Relaxed structures: Ag2AlBO4

In Ag2AlBO4, every Al atom was replaced by Sc or In. Each began in the structure of Ag2AlBO4, and the atoms and the lattice relaxed within its symmetry.

Ag2AlBO4 (I-4), relaxed in HSE06 (our DFT code):
{"group": "I-4", "cell": {"a": 4.839, "c": 7.446}, "sites": [["Ag", "2a", 0, 0, 0], ["Ag", "2d", 0, 0.5, 0.75], ["Al", "2b", 0, 0, 0.5], ["B", "2c", 0, 0.5, 0.25], ["O", "8g", 0.1134, 0.2763, 0.3644]]}

Ag2AlBO4 (I-4), relaxed in vdW-DF3-opt2 (Quantum ESPRESSO):
{"group": "I-4", "cell": {"a": 4.84, "c": 7.494}, "sites": [["Ag", "2a", 0, 0, 0], ["Ag", "2d", 0, 0.5, 0.75], ["Al", "2b", 0, 0, 0.5], ["B", "2c", 0, 0.5, 0.25], ["O", "8g", 0.1177, 0.2771, 0.3643]]}

Ag2AlBO4 (I-4), relaxed in WC (SIESTA):
{"group": "I-4", "cell": {"a": 4.828, "c": 7.47}, "sites": [["Ag", "2a", 0, 0, 0], ["Ag", "2d", 0, 0.5, 0.75], ["Al", "2b", 0, 0, 0.5], ["B", "2c", 0, 0.5, 0.25], ["O", "8g", 0.12, 0.2773, 0.3644]]}

Ag2ScBO4 (I-4), relaxed in PBEsol (our DFT code):
{"group": "I-4", "cell": {"a": 4.763, "c": 8.376}, "sites": [["Ag", "2a", 0, 0, 0], ["Ag", "2d", 0, 0.5, 0.75], ["B", "2c", 0, 0.5, 0.25], ["O", "8g", 0.1441, 0.293, 0.3536], ["Sc", "2b", 0, 0, 0.5]]}

Ag2ScBO4 (I-4), relaxed in vdW-DF3-opt2 (Quantum ESPRESSO):
{"group": "I-4", "cell": {"a": 4.818, "c": 8.363}, "sites": [["Ag", "2a", 0, 0, 0], ["Ag", "2d", 0, 0.5, 0.75], ["B", "2c", 0, 0.5, 0.25], ["O", "8g", 0.1413, 0.293, 0.354], ["Sc", "2b", 0, 0, 0.5]]}

Ag2ScBO4 (I-4), relaxed in WC (SIESTA):
{"group": "I-4", "cell": {"a": 4.809, "c": 8.301}, "sites": [["Ag", "2a", 0, 0, 0], ["Ag", "2d", 0, 0.5, 0.75], ["B", "2c", 0, 0.5, 0.25], ["O", "8g", 0.1431, 0.2925, 0.3546], ["Sc", "2b", 0, 0, 0.5]]}

Ag2InBO4 (I-4), relaxed in PBEsol (our DFT code):
{"group": "I-4", "cell": {"a": 4.879, "c": 8.243}, "sites": [["Ag", "2a", 0, 0, 0], ["Ag", "2d", 0, 0.5, 0.75], ["B", "2c", 0, 0.5, 0.25], ["In", "2b", 0, 0, 0.5], ["O", "8g", 0.1556, 0.3024, 0.3513]]}

Ag2InBO4 (I-4), relaxed in r2SCAN (our DFT code):
{"group": "I-4", "cell": {"a": 4.94, "c": 8.151}, "sites": [["Ag", "2a", 0, 0, 0], ["Ag", "2d", 0, 0.5, 0.75], ["B", "2c", 0, 0.5, 0.25], ["In", "2b", 0, 0, 0.5], ["O", "8g", 0.1506, 0.3018, 0.3521]]}

Ag2InBO4 (I-4), relaxed in vdW-DF3-opt2 (Quantum ESPRESSO):
{"group": "I-4", "cell": {"a": 4.936, "c": 8.21}, "sites": [["Ag", "2a", 0, 0, 0], ["Ag", "2d", 0, 0.5, 0.75], ["B", "2c", 0, 0.5, 0.25], ["In", "2b", 0, 0, 0.5], ["O", "8g", 0.1531, 0.3023, 0.3519]]}

Ag2InBO4 (I-4), relaxed in WC (SIESTA):
{"group": "I-4", "cell": {"a": 4.943, "c": 8.143}, "sites": [["Ag", "2a", 0, 0, 0], ["Ag", "2d", 0, 0.5, 0.75], ["B", "2c", 0, 0.5, 0.25], ["In", "2b", 0, 0, 0.5], ["O", "8g", 0.1571, 0.3039, 0.352]]}

Ag2ScBO4 (I-4), held on the lattice of Ag2AlBO4, relaxed in HSE06 (our DFT code):
{"group": "I-4", "cell": {"a": 4.839, "c": 7.446}, "sites": [["Ag", "2a", 0, 0, 0], ["Ag", "2d", 0, 0.5, 0.75], ["B", "2c", 0, 0.5, 0.25], ["O", "8g", 0.1476, 0.2985, 0.3579], ["Sc", "2b", 0, 0, 0.5]]}

Ag2ScBO4 (I-4), held on the lattice of Ag2AlBO4, relaxed in PBEsol (our DFT code):
{"group": "I-4", "cell": {"a": 4.79, "c": 7.499}, "sites": [["Ag", "2a", 0, 0, 0], ["Ag", "2d", 0, 0.5, 0.75], ["B", "2c", 0, 0.5, 0.25], ["O", "8g", 0.1521, 0.2986, 0.3573], ["Sc", "2b", 0, 0, 0.5]]}

Ag2ScBO4 (I-4), held on the lattice of Ag2AlBO4, relaxed in r2SCAN (our DFT code):
{"group": "I-4", "cell": {"a": 4.837, "c": 7.427}, "sites": [["Ag", "2a", 0, 0, 0], ["Ag", "2d", 0, 0.5, 0.75], ["B", "2c", 0, 0.5, 0.25], ["O", "8g", 0.149, 0.2989, 0.3579], ["Sc", "2b", 0, 0, 0.5]]}

Ag2ScBO4 (I-4), held on the lattice of Ag2AlBO4, relaxed in vdW-DF3-opt2 (Quantum ESPRESSO):
{"group": "I-4", "cell": {"a": 4.84, "c": 7.494}, "sites": [["Ag", "2a", 0, 0, 0], ["Ag", "2d", 0, 0.5, 0.75], ["B", "2c", 0, 0.5, 0.25], ["O", "8g", 0.1496, 0.2986, 0.3578], ["Sc", "2b", 0, 0, 0.5]]}

Ag2ScBO4 (I-4), held on the lattice of Ag2AlBO4, relaxed in WC (SIESTA):
{"group": "I-4", "cell": {"a": 4.829, "c": 7.469}, "sites": [["Ag", "2a", 0, 0, 0], ["Ag", "2d", 0, 0.5, 0.75], ["B", "2c", 0, 0.5, 0.25], ["O", "8g", 0.1511, 0.298, 0.3581], ["Sc", "2b", 0, 0, 0.5]]}
